Relaxed structures: La3Si2N3O4

Biaxial strain was applied to La3Si2N3O4 in the (001) plane. Positive strain is tensile. Indices refer to the conventional cell of the ordered crystal (Immm). On the tetragonal axes of the simpler crystal in which N and O aren't told apart, (001) is of the type {001}. The atoms and the rest of the lattice relaxed, so that the only stress is the imposed one.

La3Si2N3O4 (Immm), relaxed in vdW-DF-cx (SIESTA):
{"group": "Immm", "cell": {"a": 3.666, "b": 3.705, "c": 20.919}, "sites": [["La", "2c", 0, 0, 0.5], ["La", "4i", 0, 0, 0.3194], ["N", "2a", 0, 0, 0], ["N", "4j", 0, 0.5, 0.4022], ["O", "4i", 0, 0, 0.2013], ["O", "4j", 0, 0.5, 0.0956], ["Si", "4i", 0, 0, 0.0854]]}

La3Si2N3O4 (Immm), +0.75% biaxial strain in the (001) plane, relaxed in PBE (Quantum ESPRESSO):
{"group": "Immm", "cell": {"a": 3.669, "b": 3.755, "c": 21.197}, "sites": [["La", "2c", 0, 0, 0.5], ["La", "4i", 0, 0, 0.3194], ["N", "2a", 0, 0, 0], ["N", "4j", 0, 0.5, 0.4031], ["O", "4i", 0, 0, 0.2032], ["O", "4j", 0, 0.5, 0.0945], ["Si", "4i", 0, 0, 0.0836]]}

La3Si2N3O4 (Immm), +0.75% biaxial strain in the (001) plane, relaxed in vdW-DF-cx (SIESTA):
{"group": "Immm", "cell": {"a": 3.693, "b": 3.733, "c": 20.701}, "sites": [["La", "2c", 0, 0, 0.5], ["La", "4i", 0, 0, 0.3194], ["N", "2a", 0, 0, 0], ["N", "4j", 0, 0.5, 0.4019], ["O", "4i", 0, 0, 0.2002], ["O", "4j", 0, 0.5, 0.0961], ["Si", "4i", 0, 0, 0.0863]]}

La3Si2N3O4 (Immm), +1.5% biaxial strain in the (001) plane, relaxed in PBE (Quantum ESPRESSO):
{"group": "Immm", "cell": {"a": 3.696, "b": 3.783, "c": 21.003}, "sites": [["La", "2c", 0, 0, 0.5], ["La", "4i", 0, 0, 0.3195], ["N", "2a", 0, 0, 0], ["N", "4j", 0, 0.5, 0.4029], ["O", "4i", 0, 0, 0.2025], ["O", "4j", 0, 0.5, 0.0949], ["Si", "4i", 0, 0, 0.0843]]}

La3Si2N3O4 (Immm), +1.5% biaxial strain in the (001) plane, relaxed in vdW-DF-cx (SIESTA):
{"group": "Immm", "cell": {"a": 3.721, "b": 3.761, "c": 20.475}, "sites": [["La", "2c", 0, 0, 0.5], ["La", "4i", 0, 0, 0.3195], ["N", "2a", 0, 0, 0], ["N", "4j", 0, 0.5, 0.4016], ["O", "4i", 0, 0, 0.199], ["O", "4j", 0, 0.5, 0.0965], ["Si", "4i", 0, 0, 0.0873]]}

La3Si2N3O4 (Immm), +2.25% biaxial strain in the (001) plane, relaxed in PBE (Quantum ESPRESSO):
{"group": "Immm", "cell": {"a": 3.724, "b": 3.811, "c": 20.786}, "sites": [["La", "2c", 0, 0, 0.5], ["La", "4i", 0, 0, 0.3197], ["N", "2a", 0, 0, 0], ["N", "4j", 0, 0.5, 0.4025], ["O", "4i", 0, 0, 0.2014], ["O", "4j", 0, 0.5, 0.0954], ["Si", "4i", 0, 0, 0.0852]]}

La3Si2N3O4 (Immm), +2.25% biaxial strain in the (001) plane, relaxed in vdW-DF-cx (SIESTA):
{"group": "Immm", "cell": {"a": 3.748, "b": 3.788, "c": 20.247}, "sites": [["La", "2c", 0, 0, 0.5], ["La", "4i", 0, 0, 0.3196], ["N", "2a", 0, 0, 0], ["N", "4j", 0, 0.5, 0.4011], ["O", "4i", 0, 0, 0.1976], ["O", "4j", 0, 0.5, 0.097], ["Si", "4i", 0, 0, 0.0884]]}

La3Si2N3O4 (Immm), +2.25% biaxial strain in the (001) plane, other dimensions held, relaxed in PBE (Quantum ESPRESSO):
{"group": "Immm", "cell": {"a": 3.724, "b": 3.811, "c": 21.376}, "sites": [["La", "2c", 0, 0, 0.5], ["La", "4i", 0, 0, 0.3197], ["N", "2a", 0, 0, 0], ["N", "4j", 0, 0.5, 0.4035], ["O", "4i", 0, 0, 0.2037], ["O", "4j", 0, 0.5, 0.0941], ["Si", "4i", 0, 0, 0.0829]]}

La3Si2N3O4 (Immm), +2.25% biaxial strain in the (001) plane, other dimensions held, relaxed in vdW-DF-cx (SIESTA):
{"group": "Immm", "cell": {"a": 3.748, "b": 3.788, "c": 20.919}, "sites": [["La", "2c", 0, 0, 0.5], ["La", "4i", 0, 0, 0.3199], ["N", "2a", 0, 0, 0], ["N", "4j", 0, 0.5, 0.4024], ["O", "4i", 0, 0, 0.2005], ["O", "4j", 0, 0.5, 0.0957], ["Si", "4i", 0, 0, 0.0857]]}
